Relaxed structures: Bi3SbS3

Biaxial strain was applied to Bi3SbS3 in the (100) plane. Positive strain is tensile. Indices refer to the conventional cell of the ordered crystal (P21/m). The atoms and the rest of the lattice relaxed, so that the only stress is the imposed one.

Bi3SbS3 (P21/m), relaxed in r2SCAN (VASP):
{"group": "P2_1/m", "cell": {"a": 8.872, "b": 4.16, "c": 12.005, "beta": 93.67}, "sites": [["Bi", "2e", 0.0936, 0.75, 0.1437], ["Bi", "2e", 0.3505, 0.25, 0.3769], ["Bi", "2e", 0.3817, 0.25, 0.8357], ["S", "2e", 0.0989, 0.75, 0.8748], ["S", "2e", 0.1362, 0.75, 0.3594], ["S", "2e", 0.4261, 0.25, 0.6165], ["Sb", "2e", 0.3868, 0.25, 0.1162]]}

Bi3SbS3 (P21/m), -2% biaxial strain in the (100) plane, relaxed in r2SCAN (VASP):
{"group": "P2_1/m", "cell": {"a": 9.01, "b": 4.077, "c": 11.761, "beta": 92.75}, "sites": [["Bi", "2e", 0.0906, 0.75, 0.1469], ["Bi", "2e", 0.3455, 0.25, 0.3817], ["Bi", "2e", 0.3854, 0.25, 0.8403], ["S", "2e", 0.1019, 0.75, 0.8722], ["S", "2e", 0.131, 0.75, 0.3668], ["S", "2e", 0.4329, 0.25, 0.6168], ["Sb", "2e", 0.3832, 0.25, 0.1167]]}

Bi3SbS3 (P21/m), -2% biaxial strain in the (100) plane, relaxed in PBEsol (GPAW):
{"group": "P2_1/m", "cell": {"a": 8.63, "b": 4.053, "c": 11.588, "beta": 90.68}, "sites": [["Bi", "2e", 0.0945, 0.75, 0.1448], ["Bi", "2e", 0.3369, 0.25, 0.3837], ["Bi", "2e", 0.3738, 0.25, 0.8436], ["S", "2e", 0.1156, 0.75, 0.369], ["S", "2e", 0.1193, 0.75, 0.877], ["S", "2e", 0.4339, 0.25, 0.6183], ["Sb", "2e", 0.3774, 0.25, 0.1173]]}

Bi3SbS3 (P21/m), -1% biaxial strain in the (100) plane, relaxed in r2SCAN (VASP):
{"group": "P2_1/m", "cell": {"a": 8.94, "b": 4.118, "c": 11.881, "beta": 93.38}, "sites": [["Bi", "2e", 0.0922, 0.75, 0.1454], ["Bi", "2e", 0.3489, 0.25, 0.3795], ["Bi", "2e", 0.3835, 0.25, 0.8385], ["S", "2e", 0.1003, 0.75, 0.8736], ["S", "2e", 0.1343, 0.75, 0.3633], ["S", "2e", 0.4286, 0.25, 0.6164], ["Sb", "2e", 0.385, 0.25, 0.1161]]}

Bi3SbS3 (P21/m), -1% biaxial strain in the (100) plane, relaxed in PBEsol (GPAW):
{"group": "P2_1/m", "cell": {"a": 8.582, "b": 4.095, "c": 11.703, "beta": 91.89}, "sites": [["Bi", "2e", 0.0963, 0.75, 0.1434], ["Bi", "2e", 0.3436, 0.25, 0.381], ["Bi", "2e", 0.372, 0.25, 0.8421], ["S", "2e", 0.1159, 0.75, 0.8777], ["S", "2e", 0.1226, 0.75, 0.3652], ["S", "2e", 0.4271, 0.25, 0.6176], ["Sb", "2e", 0.3805, 0.25, 0.1156]]}

Bi3SbS3 (P21/m), +1% biaxial strain in the (100) plane, relaxed in r2SCAN (VASP):
{"group": "P2_1/m", "cell": {"a": 8.794, "b": 4.202, "c": 12.122, "beta": 93.57}, "sites": [["Bi", "2e", 0.0946, 0.75, 0.1417], ["Bi", "2e", 0.3499, 0.25, 0.374], ["Bi", "2e", 0.3797, 0.25, 0.832], ["S", "2e", 0.098, 0.75, 0.8761], ["S", "2e", 0.1357, 0.75, 0.3553], ["S", "2e", 0.4254, 0.25, 0.6169], ["Sb", "2e", 0.3889, 0.25, 0.1172]]}

Bi3SbS3 (P21/m), +1% biaxial strain in the (100) plane, relaxed in PBEsol (GPAW):
{"group": "P2_1/m", "cell": {"a": 8.468, "b": 4.177, "c": 11.94, "beta": 93.31}, "sites": [["Bi", "2e", 0.0989, 0.75, 0.1403], ["Bi", "2e", 0.3513, 0.25, 0.3762], ["Bi", "2e", 0.3693, 0.25, 0.8375], ["S", "2e", 0.1113, 0.75, 0.8793], ["S", "2e", 0.1306, 0.75, 0.3578], ["S", "2e", 0.4183, 0.25, 0.6164], ["Sb", "2e", 0.3851, 0.25, 0.1138]]}

Bi3SbS3 (P21/m), +2% biaxial strain in the (100) plane, relaxed in r2SCAN (VASP):
{"group": "P2_1/m", "cell": {"a": 8.717, "b": 4.243, "c": 12.241, "beta": 93.46}, "sites": [["Bi", "2e", 0.0961, 0.75, 0.1395], ["Bi", "2e", 0.3489, 0.25, 0.3707], ["Bi", "2e", 0.3772, 0.25, 0.828], ["S", "2e", 0.0967, 0.75, 0.8774], ["S", "2e", 0.1349, 0.75, 0.3512], ["S", "2e", 0.4251, 0.25, 0.6174], ["Sb", "2e", 0.3917, 0.25, 0.1184]]}

Bi3SbS3 (P21/m), +2% biaxial strain in the (100) plane, relaxed in PBEsol (GPAW):
{"group": "P2_1/m", "cell": {"a": 8.403, "b": 4.219, "c": 12.058, "beta": 93.73}, "sites": [["Bi", "2e", 0.1003, 0.75, 0.1387], ["Bi", "2e", 0.3534, 0.25, 0.3735], ["Bi", "2e", 0.3675, 0.25, 0.8343], ["S", "2e", 0.1094, 0.75, 0.8802], ["S", "2e", 0.1329, 0.75, 0.354], ["S", "2e", 0.4154, 0.25, 0.6162], ["Sb", "2e", 0.3876, 0.25, 0.1137]]}

Bi3SbS3 (P21/m), +2% biaxial strain in the (100) plane, other dimensions held, relaxed in r2SCAN (VASP):
{"group": "P2_1/m", "cell": {"a": 8.871, "b": 4.243, "c": 12.243, "beta": 93.8}, "sites": [["Bi", "2e", 0.0967, 0.75, 0.1388], ["Bi", "2e", 0.351, 0.25, 0.3701], ["Bi", "2e", 0.3797, 0.25, 0.8278], ["S", "2e", 0.092, 0.75, 0.8766], ["S", "2e", 0.1407, 0.75, 0.3504], ["S", "2e", 0.4269, 0.25, 0.6174], ["Sb", "2e", 0.393, 0.25, 0.1182]]}

Bi3SbS3 (P21/m), +2% biaxial strain in the (100) plane, other dimensions held, relaxed in PBEsol (GPAW):
{"group": "P2_1/m", "cell": {"a": 8.528, "b": 4.219, "c": 12.058, "beta": 92.76}, "sites": [["Bi", "2e", 0.0984, 0.75, 0.1387], ["Bi", "2e", 0.3511, 0.25, 0.3733], ["Bi", "2e", 0.3713, 0.25, 0.8351], ["S", "2e", 0.107, 0.75, 0.8789], ["S", "2e", 0.1336, 0.75, 0.3535], ["S", "2e", 0.4214, 0.25, 0.6178], ["Sb", "2e", 0.3879, 0.25, 0.1152]]}
